Relaxed structures: SiO2

In SiO2, one Si atom in 12 (site 1 of 2) was replaced by Zn or As. All runs used one cell of 36 atoms, in which the atoms and the lattice relaxed.

SiO2 (P43212), relaxed in N12 (VASP):
{"group": "P4_32_12", "cell": {"a": 7.461, "c": 9.03}, "sites": [["O", "8b", 0.0355, 0.3827, 0.3658], ["O", "8b", 0.1094, 0.8672, 0.0304], ["O", "8b", 0.1381, 0.1869, 0.1421], ["Si", "4a", 0.0752, 0.0752, 0], ["Si", "8b", 0.1255, 0.6646, 0.9757]]}

Zn substituting for Si (site 1 of 2) in SiO2 (P43212), 1 in 12, spin-polarized, relaxed in HSE06 (our DFT code):
{"group": "C2", "cell": {"a": 10.976, "b": 10.085, "c": 9.364, "beta": 93.68}, "sites": [["O", "4c", 0.0218, 0.6138, 0.7609], ["O", "4c", 0.0221, 0.3595, 0.6974], ["O", "4c", 0.0225, 0.8474, 0.6384], ["O", "4c", 0.0539, 0.1289, 0.8193], ["O", "4c", 0.1178, 0.0328, 0.4789], ["O", "4c", 0.1351, 0.4559, 0.1291], ["O", "4c", 0.1569, 0.5083, 0.4067], ["O", "4c", 0.1683, 0.0241, 0.005], ["O", "4c", 0.1737, 0.7958, 0.8576], ["O", "4c", 0.1998, 0.3312, 0.8995], ["O", "4c", 0.2082, 0.6826, 0.6109], ["O", "4c", 0.2168, 0.2216, 0.6466], ["Si", "2b", 0, 0.9415, 0.5], ["Si", "4c", 0.0624, 0.4851, 0.2697], ["Si", "4c", 0.1071, 0.7342, 0.7153], ["Si", "4c", 0.1252, 0.2608, 0.7674], ["Si", "4c", 0.2413, 0.1111, 0.5268], ["Si", "4c", 0.2487, 0.4013, 0.0459], ["Zn", "2a", 0, 0.0696, 0]]}

Zn substituting for Si (site 1 of 2) in SiO2 (P43212), 1 in 12, spin-polarized, relaxed in PBEsol (our DFT code):
{"group": "C2", "cell": {"a": 10.745, "b": 10.485, "c": 9.462, "beta": 92.18}, "sites": [["O", "4c", 0.0125, 0.6299, 0.7686], ["O", "4c", 0.0196, 0.1604, 0.8291], ["O", "4c", 0.0207, 0.8516, 0.6392], ["O", "4c", 0.0392, 0.3856, 0.7087], ["O", "4c", 0.1209, 0.0293, 0.4771], ["O", "4c", 0.1301, 0.4617, 0.1109], ["O", "4c", 0.1524, 0.9886, 0.0136], ["O", "4c", 0.1611, 0.505, 0.3869], ["O", "4c", 0.1915, 0.792, 0.8354], ["O", "4c", 0.1926, 0.6757, 0.5904], ["O", "4c", 0.2046, 0.2129, 0.6525], ["O", "4c", 0.2062, 0.3077, 0.9091], ["Si", "2b", 0, 0.9407, 0.5], ["Si", "4c", 0.0604, 0.4961, 0.255], ["Si", "4c", 0.1047, 0.7368, 0.707], ["Si", "4c", 0.1169, 0.2653, 0.7747], ["Si", "4c", 0.2418, 0.1057, 0.5384], ["Si", "4c", 0.2494, 0.389, 0.0481], ["Zn", "2a", 0, 0.0728, 0]]}

Zn substituting for Si (site 1 of 2) in SiO2 (P43212), 1 in 12, spin-polarized, relaxed in r2SCAN (our DFT code):
{"group": "C2", "cell": {"a": 10.916, "b": 9.98, "c": 9.133, "beta": 93.08}, "sites": [["O", "4c", 0.0118, 0.3499, 0.6854], ["O", "4c", 0.0205, 0.8427, 0.6417], ["O", "4c", 0.0254, 0.6038, 0.7628], ["O", "4c", 0.0546, 0.1202, 0.8141], ["O", "4c", 0.1181, 0.0306, 0.4768], ["O", "4c", 0.1477, 0.5188, 0.4313], ["O", "4c", 0.1539, 0.4576, 0.1496], ["O", "4c", 0.1562, 0.7968, 0.881], ["O", "4c", 0.1704, 0.028, 0.0271], ["O", "4c", 0.1835, 0.3362, 0.8987], ["O", "4c", 0.2185, 0.2248, 0.6416], ["O", "4c", 0.2212, 0.6932, 0.6319], ["Si", "2b", 0, 0.9381, 0.5], ["Si", "4c", 0.0665, 0.4829, 0.2833], ["Si", "4c", 0.106, 0.7333, 0.7274], ["Si", "4c", 0.1192, 0.2576, 0.7614], ["Si", "4c", 0.2403, 0.1163, 0.5138], ["Si", "4c", 0.2474, 0.9042, 0.9606], ["Zn", "2a", 0, 0.0684, 0]]}

Zn substituting for Si (site 1 of 2) in SiO2 (P43212), 1 in 12, spin-polarized, relaxed in N12 (VASP):
{"group": "C2", "cell": {"a": 10.813, "b": 10.332, "c": 9.29, "beta": 92.78}, "sites": [["O", "4c", 0.0148, 0.6228, 0.7673], ["O", "4c", 0.0263, 0.8456, 0.6374], ["O", "4c", 0.0288, 0.3785, 0.7024], ["O", "4c", 0.0337, 0.152, 0.8215], ["O", "4c", 0.1186, 0.0259, 0.4769], ["O", "4c", 0.135, 0.456, 0.1192], ["O", "4c", 0.1595, 0.0029, 0.0128], ["O", "4c", 0.1618, 0.5128, 0.3932], ["O", "4c", 0.181, 0.7923, 0.8512], ["O", "4c", 0.202, 0.6727, 0.6073], ["O", "4c", 0.2029, 0.2184, 0.6395], ["O", "4c", 0.2039, 0.3205, 0.898], ["Si", "2b", 0, 0.9371, 0.5], ["Si", "4c", 0.0639, 0.4934, 0.2604], ["Si", "4c", 0.1064, 0.7329, 0.7149], ["Si", "4c", 0.1186, 0.2666, 0.7652], ["Si", "4c", 0.2383, 0.1073, 0.5281], ["Si", "4c", 0.2499, 0.8929, 0.9574], ["Zn", "2a", 0, 0.0753, 0]]}

As substituting for Si (site 1 of 2) in SiO2 (P43212), 1 in 12, spin-polarized, relaxed in HSE06 (our DFT code):
{"group": "C2", "cell": {"a": 10.663, "b": 10.258, "c": 9.181, "beta": 91.16}, "sites": [["As", "2a", 0, 0.0904, 0], ["O", "4c", 0.0055, 0.3655, 0.2669], ["O", "4c", 0.015, 0.6168, 0.79], ["O", "4c", 0.0194, 0.836, 0.6417], ["O", "4c", 0.0541, 0.1227, 0.8134], ["O", "4c", 0.1194, 0.9853, 0.0538], ["O", "4c", 0.1206, 0.0173, 0.475], ["O", "4c", 0.164, 0.5304, 0.3862], ["O", "4c", 0.1697, 0.4881, 0.1016], ["O", "4c", 0.1723, 0.7948, 0.8677], ["O", "4c", 0.1828, 0.236, 0.6154], ["O", "4c", 0.2015, 0.3229, 0.8867], ["O", "4c", 0.2067, 0.6693, 0.6237], ["Si", "2b", 0, 0.9274, 0.5], ["Si", "4c", 0.0811, 0.4996, 0.2417], ["Si", "4c", 0.1033, 0.7301, 0.7288], ["Si", "4c", 0.1081, 0.2645, 0.7629], ["Si", "4c", 0.2297, 0.8986, 0.981], ["Si", "4c", 0.2328, 0.1132, 0.5219]]}

As substituting for Si (site 1 of 2) in SiO2 (P43212), 1 in 12, spin-polarized, relaxed in PBEsol (our DFT code):
{"group": "C2", "cell": {"a": 10.675, "b": 10.243, "c": 9.283, "beta": 91.21}, "sites": [["As", "2a", 0, 0.0856, 0], ["O", "4c", 0.0065, 0.3641, 0.2597], ["O", "4c", 0.0141, 0.8369, 0.6418], ["O", "4c", 0.0197, 0.6178, 0.7921], ["O", "4c", 0.0532, 0.1175, 0.8123], ["O", "4c", 0.1196, 0.9788, 0.0553], ["O", "4c", 0.1218, 0.019, 0.479], ["O", "4c", 0.1631, 0.5298, 0.3802], ["O", "4c", 0.1669, 0.4951, 0.0955], ["O", "4c", 0.1792, 0.7991, 0.8567], ["O", "4c", 0.1837, 0.2384, 0.6212], ["O", "4c", 0.1999, 0.3158, 0.895], ["O", "4c", 0.2039, 0.6716, 0.6148], ["Si", "2b", 0, 0.9289, 0.5], ["Si", "4c", 0.0793, 0.5014, 0.2365], ["Si", "4c", 0.1039, 0.7323, 0.724], ["Si", "4c", 0.1073, 0.262, 0.7681], ["Si", "4c", 0.2322, 0.8983, 0.9776], ["Si", "4c", 0.2342, 0.1146, 0.5287]]}

As substituting for Si (site 1 of 2) in SiO2 (P43212), 1 in 12, spin-polarized, relaxed in r2SCAN (our DFT code):
{"group": "C2", "cell": {"a": 10.681, "b": 10.239, "c": 8.924, "beta": 91.53}, "sites": [["As", "2a", 0, 0.0982, 0], ["O", "4c", 0.015, 0.6083, 0.7975], ["O", "4c", 0.0165, 0.3613, 0.2775], ["O", "4c", 0.025, 0.8281, 0.645], ["O", "4c", 0.0615, 0.1252, 0.8102], ["O", "4c", 0.118, 0.9944, 0.0642], ["O", "4c", 0.1192, 0.0092, 0.4677], ["O", "4c", 0.1628, 0.7894, 0.8926], ["O", "4c", 0.1633, 0.5409, 0.396], ["O", "4c", 0.1734, 0.2389, 0.5948], ["O", "4c", 0.1788, 0.4855, 0.107], ["O", "4c", 0.1998, 0.3385, 0.867], ["O", "4c", 0.2172, 0.6648, 0.6477], ["Si", "2b", 0, 0.9194, 0.5], ["Si", "4c", 0.0865, 0.4984, 0.2464], ["Si", "4c", 0.1043, 0.2687, 0.7496], ["Si", "4c", 0.1046, 0.7238, 0.7431], ["Si", "4c", 0.2259, 0.9028, 0.9927], ["Si", "4c", 0.2274, 0.1131, 0.5067]]}

As substituting for Si (site 1 of 2) in SiO2 (P43212), 1 in 12, spin-polarized, relaxed in N12 (VASP):
{"group": "C2", "cell": {"a": 10.618, "b": 10.271, "c": 9.116, "beta": 91.16}, "sites": [["As", "2a", 0, 0.0907, 0], ["O", "4c", 0.0004, 0.3712, 0.2704], ["O", "4c", 0.0107, 0.6202, 0.7884], ["O", "4c", 0.0233, 0.8375, 0.6407], ["O", "4c", 0.0506, 0.1278, 0.8104], ["O", "4c", 0.1199, 0.0179, 0.4735], ["O", "4c", 0.1205, 0.9842, 0.0505], ["O", "4c", 0.1668, 0.5299, 0.3844], ["O", "4c", 0.1675, 0.4819, 0.1017], ["O", "4c", 0.1726, 0.793, 0.8679], ["O", "4c", 0.1827, 0.2342, 0.6133], ["O", "4c", 0.2027, 0.3215, 0.885], ["O", "4c", 0.2038, 0.6661, 0.6238], ["Si", "2b", 0, 0.9284, 0.5], ["Si", "4c", 0.081, 0.5003, 0.2423], ["Si", "4c", 0.1027, 0.7301, 0.7291], ["Si", "4c", 0.1087, 0.2667, 0.76], ["Si", "4c", 0.2302, 0.8959, 0.9812], ["Si", "4c", 0.2326, 0.1119, 0.5203]]}
